Relaxed structures: Ta4CN

In Ta4CN, every C atom was replaced by B or O. Each began in the structure of Ta4CN, and the atoms and the lattice relaxed within its symmetry.

Ta4CN (I-4m2), relaxed in r2SCAN (our DFT code):
{"group": "I-4m2", "cell": {"a": 4.425, "c": 8.319}, "sites": [["C", "2d", 0, 0.5, 0.75], ["N", "2b", 0, 0, 0.5], ["Ta", "4e", 0, 0, 0.247], ["Ta", "4f", 0, 0.5, 0.0044]]}

Ta4CN (I-4m2), relaxed in PBEsol (our DFT code):
{"group": "I-4m2", "cell": {"a": 4.378, "c": 8.406}, "sites": [["C", "2d", 0, 0.5, 0.75], ["N", "2b", 0, 0, 0.5], ["Ta", "4e", 0, 0, 0.2504], ["Ta", "4f", 0, 0.5, 0.0009]]}

Ta4CN (I-4m2), relaxed in MS0 (VASP):
{"group": "I-4m2", "cell": {"a": 4.41, "c": 8.258}, "sites": [["C", "2d", 0, 0.5, 0.75], ["N", "2b", 0, 0, 0.5], ["Ta", "4e", 0, 0, 0.246], ["Ta", "4f", 0, 0.5, 0.005]]}

Ta4BN (I-4m2), relaxed in PBEsol (our DFT code):
{"group": "I-4m2", "cell": {"a": 4.411, "c": 8.577}, "sites": [["B", "2d", 0, 0.5, 0.75], ["N", "2b", 0, 0, 0.5], ["Ta", "4e", 0, 0, 0.257], ["Ta", "4f", 0, 0.5, 0.0019]]}

Ta4ON (I-4m2), relaxed in PBEsol (our DFT code):
{"group": "I-4m2", "cell": {"a": 4.388, "c": 8.091}, "sites": [["N", "2b", 0, 0, 0.5], ["O", "2d", 0, 0.5, 0.75], ["Ta", "4e", 0, 0, 0.2356], ["Ta", "4f", 0, 0.5, 0.021]]}

Ta4ON (I-4m2), relaxed in MS0 (VASP):
{"group": "I-4m2", "cell": {"a": 4.396, "c": 8.075}, "sites": [["N", "2b", 0, 0, 0.5], ["O", "2d", 0, 0.5, 0.75], ["Ta", "4e", 0, 0, 0.2336], ["Ta", "4f", 0, 0.5, 0.0238]]}

Ta4ON (I-4m2), held on the lattice of Ta4CN, relaxed in r2SCAN (our DFT code):
{"group": "I-4m2", "cell": {"a": 4.426, "c": 8.317}, "sites": [["N", "2b", 0, 0, 0.5], ["O", "2d", 0, 0.5, 0.75], ["Ta", "4e", 0, 0, 0.2362], ["Ta", "4f", 0, 0.5, 0.0221]]}

Ta4ON (I-4m2), held on the lattice of Ta4CN, relaxed in PBEsol (our DFT code):
{"group": "I-4m2", "cell": {"a": 4.378, "c": 8.407}, "sites": [["N", "2b", 0, 0, 0.5], ["O", "2d", 0, 0.5, 0.75], ["Ta", "4e", 0, 0, 0.2391], ["Ta", "4f", 0, 0.5, 0.0194]]}
